Crystal record: InScAl2N4 (P3m1)

InScAl2N4 was derived from InGaAl2N4 (P3m1; itself made from InN by substitution) by replacing Ga by Sc.

Method
Our DFT code relaxed the cell in PBE, with our DFT code's soft PAW datasets, plane waves to 420 eV, Gaussian smearing of 0.02 eV. That geometry also served for the hybrid HSE06 (PySCF) and r2SCAN (VASP). A copy was also relaxed with the machine-learned potential PET-MAD-S 1.6.

Properties
Property | Method and value
Band gap (eV) | PBE gives 1.62, HSE06 gives 2.65, r2SCAN gives 1.99
Formation energy (eV/atom) | PBE gives −0.951, PET-MAD-S 1.6 gives −1.224
Volume per atom (Å³) | PBE gives 12.92, PET-MAD-S 1.6 gives 12.65
Mean static permittivity | PBE gives 11.4
Bulk modulus (GPa) | PBE gives 155, PET-MAD-S 1.6 gives 168
Harmonic-mean electron mass (m_e) | PBE gives 0.266, r2SCAN gives 0.289
Harmonic-mean hole mass (m_e) | PBE gives 0.85, r2SCAN gives 0.85
Mean electronic permittivity | PBE gives 5.86

In PBE the gap is direct; the valence edge is mainly N p.

Stability
At 0 K, PBE finds no imaginary vibration at the zone centre.

Structure
The crystal is trigonal, P3m1 (No. 156), with a = 3.333 Å, c = 10.746 Å. Its sites are N 1b (1/3, 2/3, 0.4611), 1a (0, 0, 0.1960), 1b (1/3, 2/3, 0.9129), 1a (0, 0, 0.6884); Al 1b (1/3, 2/3, 0.7366), 1a (0, 0, 0.5117); Sc 1b (1/3, 2/3, 0.2617); In 1a (0, 0, 0.9915). Sc has 4 N at 2.05 to 2.14 Å; Al has 4 N at 1.89 to 2.00 Å; In has 4 N at 2.10 to 2.20 Å.

Computing times, on virtual CPUs of a shared Intel Xeon (Granite Rapids) server
Method | k-points | One run
PBE (our DFT code) | 9×9×2 | 29 s on 1 CPU
r2SCAN (VASP) | 9×9×2 | not given
HSE06 (PySCF) | 5×5×1 | not given
PET-MAD-S 1.6 | n/a | under 1 s on 1 CPU
One run is the wall time to compute the 8-atom cell from scratch, at fixed geometry with those k-points, plus any analysis of its bands, orbitals and charges, which differs between methods.